Relaxed structures: Ti5Ge2Si3

In Ti5Ge2Si3 at 4.5 GPa, every Ti atom was replaced by Ni, Ir or Pt. Each began in the structure of Ti5Ge2Si3, and the atoms and the lattice relaxed at 4.5 GPa within its symmetry.

Ni5Ge2Si3 (P2/m), at 4.5 GPa, relaxed in r2SCAN (VASP):
{"group": "P2/m", "cell": {"a": 6.107, "b": 2.612, "c": 7.379, "beta": 91.58}, "sites": [["Ge", "2n", 0.3153, 0.5, 0.8786], ["Ni", "1a", 0, 0, 0], ["Ni", "2m", 0.1933, 0, 0.556], ["Ni", "2m", 0.3782, 0, 0.2506], ["Si", "1h", 0.5, 0.5, 0.5], ["Si", "2n", 0.0696, 0.5, 0.2874]]}

Ni5Ge2Si3 (P2/m), at 4.5 GPa, relaxed in PBEsol (VASP):
{"group": "P2/m", "cell": {"a": 6.16, "b": 2.62, "c": 7.227, "beta": 91.41}, "sites": [["Ge", "2n", 0.3162, 0.5, 0.8843], ["Ni", "1a", 0, 0, 0], ["Ni", "2m", 0.1941, 0, 0.5538], ["Ni", "2m", 0.3733, 0, 0.2407], ["Si", "1h", 0.5, 0.5, 0.5], ["Si", "2n", 0.0677, 0.5, 0.2876]]}

Ir5Ge2Si3 (P2/m), at 4.5 GPa, relaxed in r2SCAN (VASP):
{"group": "P2/m", "cell": {"a": 6.535, "b": 2.851, "c": 7.388, "beta": 97.31}, "sites": [["Ge", "2n", 0.3116, 0.5, 0.9026], ["Ir", "1a", 0, 0, 0], ["Ir", "2m", 0.1997, 0, 0.5877], ["Ir", "2m", 0.3759, 0, 0.2428], ["Si", "1h", 0.5, 0.5, 0.5], ["Si", "2n", 0.0821, 0.5, 0.2972]]}

Ir5Ge2Si3 (P2/m), at 4.5 GPa, relaxed in PBEsol (VASP):
{"group": "P2/m", "cell": {"a": 6.553, "b": 2.848, "c": 7.304, "beta": 97.12}, "sites": [["Ge", "2n", 0.3116, 0.5, 0.9036], ["Ir", "1a", 0, 0, 0], ["Ir", "2m", 0.2002, 0, 0.5874], ["Ir", "2m", 0.3766, 0, 0.2394], ["Si", "1h", 0.5, 0.5, 0.5], ["Si", "2n", 0.0827, 0.5, 0.2974]]}

Pt5Ge2Si3 (P2/m), at 4.5 GPa, relaxed in r2SCAN (VASP):
{"group": "P2/m", "cell": {"a": 6.614, "b": 2.715, "c": 8.97, "beta": 97.58}, "sites": [["Ge", "2n", 0.3883, 0.5, 0.1159], ["Pt", "1a", 0, 0, 0], ["Pt", "2m", 0.2357, 0, 0.3401], ["Pt", "2m", 0.3267, 0, 0.684], ["Si", "1h", 0.5, 0.5, 0.5], ["Si", "2n", 0.0595, 0.5, 0.7712]]}

Pt5Ge2Si3 (P2/m), at 4.5 GPa, relaxed in PBEsol (VASP):
{"group": "P2/m", "cell": {"a": 6.597, "b": 2.718, "c": 8.865, "beta": 98.49}, "sites": [["Ge", "2n", 0.3807, 0.5, 0.1105], ["Pt", "1a", 0, 0, 0], ["Pt", "2m", 0.2339, 0, 0.3386], ["Pt", "2m", 0.3311, 0, 0.6844], ["Si", "1h", 0.5, 0.5, 0.5], ["Si", "2n", 0.0646, 0.5, 0.7697]]}
